Relaxed structures: SiO2

In SiO2, every Si atom was replaced by C, Ge or Sn. Each began in the structure of SiO2, and the atoms and the lattice relaxed within its symmetry.

CO2 (Pccn), unstable to distortion according to a learned potential, relaxed in PBEsol (VASP):
{"group": "Pccn", "cell": {"a": 3.876, "b": 6.863, "c": 7.237}, "sites": [["C", "8e", 0.1383, 0.0643, 0.1598], ["O", "4a", 0, 0, 0], ["O", "4c", 0.25, 0.25, 0.1163], ["O", "8e", 0.088, 0.5717, 0.193]]}

GeO2 (Pccn), unstable to distortion according to a learned potential, relaxed in PBEsol (VASP):
{"group": "Pccn", "cell": {"a": 4.969, "b": 8.761, "c": 8.879}, "sites": [["Ge", "8e", 0.1599, 0.0628, 0.1599], ["O", "4a", 0, 0, 0], ["O", "4c", 0.25, 0.25, 0.1265], ["O", "8e", 0.0574, 0.5547, 0.1843]]}

SnO2 (Pccn), unstable to distortion according to a learned potential, relaxed in PBEsol (VASP):
{"group": "Pccn", "cell": {"a": 5.804, "b": 9.991, "c": 7.478}, "sites": [["O", "4a", 0, 0, 0], ["O", "4c", 0.25, 0.25, 0.1565], ["O", "8e", 0.089, 0.0249, 0.3515], ["Sn", "8e", 0.2245, 0.0598, 0.6173]]}
